Relaxed structures: WMoS3Te

In a sheet of WMoS3Te, every Mo atom was replaced by Ta or Re. Each began in the structure of WMoS3Te, and the atoms and the in-plane lattice relaxed within its symmetry.

A sheet of WTaS3Te, relaxed in r2SCAN (VASP):
6
Lattice="3.3623 0 0 0 5.8134 0 0 0 16.515" pbc="T T F"
Te 0 3.857 6.544
S 1.681 0.976 6.926
W 1.681 2.835 8.443
Ta 0 0.085 8.475
S 0 3.857 9.869
S 1.681 0.987 10.021

A sheet of WTaS3Te, relaxed in PBEsol (VASP):
6
Lattice="3.3188 0 0 0 5.7344 0 0 0 16.515" pbc="T T F"
Te 0 3.807 6.531
S 1.659 0.965 6.92
W 1.659 2.809 8.445
Ta 0 0.068 8.473
S 0 3.799 9.889
S 1.659 0.977 10.021

A sheet of WReS3Te, unstable to distortion according to a learned potential, relaxed in r2SCAN (VASP):
6
Lattice="3.3808 0 0 0 5.5537 0 0 0 16.4762" pbc="T T F"
Te 0 3.71 6.493
S 1.69 0.906 6.977
Re 0 0.034 8.433
W 1.69 2.784 8.44
S 1.69 0.895 9.92
S 0 3.705 9.892

A sheet of WReS3Te, unstable to distortion according to a learned potential, relaxed in PBEsol (VASP):
6
Lattice="3.2196 0 0 0 5.4441 0 0 0 16.4762" pbc="T T F"
Te 0 3.625 6.38
S 1.61 0.912 6.946
Re 0 5.378 8.435
W 1.61 2.802 8.45
S 1.61 0.898 9.938
S 0 3.624 10.006
